Relaxed structures: NbTi2C3

Films of NbTi2C3 with (10-10) faces were cut to different thicknesses. Each has the bulk's composition, and bare surfaces. Indices refer to the conventional cell of the ordered crystal (P-3m1). On the cubic axes of the simpler crystal in which Ti and Nb aren't told apart, (10-10) is of the type {211}. The in-plane lattice was held at the bulk's, and all atoms relaxed.

NbTi2C3 (P-3m1), relaxed in r2SCAN+SOC:
{"group": "P-3m1", "cell": {"a": 3.103, "c": 7.573}, "sites": [["C", "1a", 0, 0, 0], ["C", "2d", "1/3", "2/3", 0.3283], ["Nb", "1b", 0, 0, 0.5], ["Ti", "2d", "1/3", "2/3", 0.8374]]}

The (10-10) surface of NbTi2C3 (P-3m1), 5.3 Å film, relaxed in r2SCAN:
12
Lattice="3.1031 0 0 0 7.5722 0 0 0 17.4457" pbc="T T F"
C 0 2.582 6.632
Ti 0 6.358 6.756
Nb 1.552 3.656 7.353
C 1.552 7.437 7.35
Ti 0 1.282 8.167
C 0 5.109 8.337
C 1.552 2.464 9.108
Ti 1.552 6.29 9.278
C 0 0.135 10.096
Nb 0 3.916 10.092
Ti 1.552 1.214 10.69
C 1.552 4.99 10.814

The (10-10) surface of NbTi2C3 (P-3m1), 5.3 Å film, relaxed in PBEsol:
12
Lattice="3.08 0 0 0 7.5126 0 0 0 17.4457" pbc="T T F"
C 0 2.545 6.639
Ti 0 6.315 6.753
Nb 1.54 3.637 7.37
C 1.54 7.396 7.361
Ti 0 1.265 8.191
C 0 5.062 8.328
C 1.54 2.451 9.118
Ti 1.54 6.248 9.255
C 0 0.116 10.085
Nb 0 3.875 10.076
Ti 1.54 1.198 10.693
C 1.54 4.968 10.807

The (10-10) surface of NbTi2C3 (P-3m1), 5.3 Å film, relaxed in r2SCAN+SOC:
12
Lattice="3.1029 0 0 0 7.5729 0 0 0 17.4457" pbc="T T F"
C 0 2.583 6.632
Ti 0 6.359 6.756
Nb 1.551 3.657 7.354
C 1.551 7.438 7.35
Ti 0 1.282 8.167
C 0 5.109 8.337
C 1.551 2.464 9.108
Ti 1.551 6.291 9.279
C 0 0.135 10.096
Nb 0 3.916 10.092
Ti 1.551 1.214 10.69
C 1.551 4.99 10.814

The (10-10) surface of NbTi2C3 (P-3m1), 8.0 Å film, relaxed in r2SCAN:
18
Lattice="3.1031 0 0 0 7.5722 0 0 0 20.1131" pbc="T T F"
C 0 2.531 6.634
Ti 0 6.376 6.729
Nb 1.552 3.634 7.342
C 1.552 7.458 7.358
Ti 0 1.259 8.217
C 0 5.097 8.255
C 1.552 2.486 9.118
Ti 1.552 6.327 9.231
C 0 0 10.057
Nb 0 3.786 10.057
Ti 1.552 1.245 10.882
C 1.552 5.086 10.995
C 0 2.475 11.858
Ti 0 6.313 11.897
C 1.552 0.114 12.755
Nb 1.552 3.938 12.772
Ti 0 1.196 13.384
C 0 5.041 13.479

The (10-10) surface of NbTi2C3 (P-3m1), 8.0 Å film, relaxed in PBEsol:
18
Lattice="3.08 0 0 0 7.5126 0 0 0 20.1131" pbc="T T F"
C 0 2.497 6.648
Ti 0 6.34 6.737
Nb 1.54 3.618 7.374
C 1.54 7.421 7.373
Ti 0 1.244 8.251
C 0 5.055 8.257
C 1.54 2.465 9.129
Ti 1.54 6.273 9.228
C 0 0 10.057
Nb 0 3.756 10.057
Ti 1.54 1.239 10.885
C 1.54 5.047 10.984
C 0 2.457 11.856
Ti 0 6.269 11.862
C 1.54 0.091 12.74
Nb 1.54 3.895 12.739
Ti 0 1.172 13.376
C 0 5.015 13.465

The (10-10) surface of NbTi2C3 (P-3m1), 8.0 Å film, relaxed in r2SCAN+SOC:
18
Lattice="3.1029 0 0 0 7.5729 0 0 0 20.1131" pbc="T T F"
C 0 2.531 6.634
Ti 0 6.377 6.729
Nb 1.551 3.635 7.341
C 1.551 7.459 7.358
Ti 0 1.259 8.216
C 0 5.097 8.255
C 1.551 2.486 9.118
Ti 1.551 6.327 9.231
C 0 0 10.057
Nb 0 3.786 10.057
Ti 1.551 1.245 10.882
C 1.551 5.087 10.995
C 0 2.476 11.858
Ti 0 6.314 11.897
C 1.551 0.114 12.755
Nb 1.551 3.938 12.772
Ti 0 1.196 13.384
C 0 5.041 13.479

The (10-10) surface of NbTi2C3 (P-3m1), 10.7 Å film, relaxed in r2SCAN:
24
Lattice="3.1031 0 0 0 7.5722 0 0 0 22.7805" pbc="T T F"
C 0 2.51 6.631
Ti 0 6.378 6.718
Nb 1.552 3.624 7.317
C 1.552 7.455 7.358
Ti 0 1.257 8.226
C 0 5.098 8.243
C 1.552 2.482 9.11
Ti 1.552 6.324 9.214
Nb 0 3.797 10.043
C 0 7.57 10.074
Ti 1.552 1.238 10.917
C 1.552 5.08 10.943
C 0 2.492 11.838
Ti 0 6.334 11.863
C 1.552 0.003 12.707
Nb 1.552 3.775 12.738
Ti 0 1.248 13.566
C 0 5.09 13.671
C 1.552 2.474 14.538
Ti 1.552 6.315 14.554
C 0 0.117 15.422
Nb 0 3.948 15.464
Ti 1.552 1.195 16.063
C 1.552 5.062 16.149

The (10-10) surface of NbTi2C3 (P-3m1), 10.7 Å film, relaxed in PBEsol:
24
Lattice="3.08 0 0 0 7.5126 0 0 0 22.7805" pbc="T T F"
C 0 2.477 6.656
Ti 0 6.341 6.736
Nb 1.54 3.605 7.365
C 1.54 7.417 7.383
Ti 0 1.238 8.27
C 0 5.054 8.253
C 1.54 2.46 9.132
Ti 1.54 6.271 9.225
Nb 0 3.759 10.058
C 0 7.507 10.079
Ti 1.54 1.231 10.927
C 1.54 5.048 10.945
C 0 2.465 11.835
Ti 0 6.282 11.854
C 1.54 0.005 12.702
Nb 1.54 3.753 12.722
Ti 0 1.242 13.555
C 0 5.052 13.649
C 1.54 2.458 14.527
Ti 1.54 6.274 14.51
C 0 0.096 15.398
Nb 0 3.908 15.415
Ti 1.54 1.172 16.044
C 1.54 5.036 16.124

The (10-10) surface of NbTi2C3 (P-3m1), 10.7 Å film, relaxed in r2SCAN+SOC:
24
Lattice="3.1029 0 0 0 7.5729 0 0 0 22.7805" pbc="T T F"
C 0 2.512 6.63
Ti 0 6.377 6.718
Nb 1.551 3.625 7.317
C 1.551 7.455 7.358
Ti 0 1.257 8.226
C 0 5.099 8.243
C 1.551 2.482 9.11
Ti 1.551 6.325 9.215
Nb 0 3.797 10.043
C 0 7.57 10.074
Ti 1.551 1.238 10.917
C 1.551 5.08 10.943
C 0 2.493 11.838
Ti 0 6.335 11.864
C 1.551 0.003 12.707
Nb 1.551 3.776 12.737
Ti 0 1.248 13.566
C 0 5.091 13.671
C 1.551 2.474 14.537
Ti 1.551 6.315 14.555
C 0 0.117 15.423
Nb 0 3.948 15.463
Ti 1.551 1.196 16.063
C 1.551 5.06 16.15
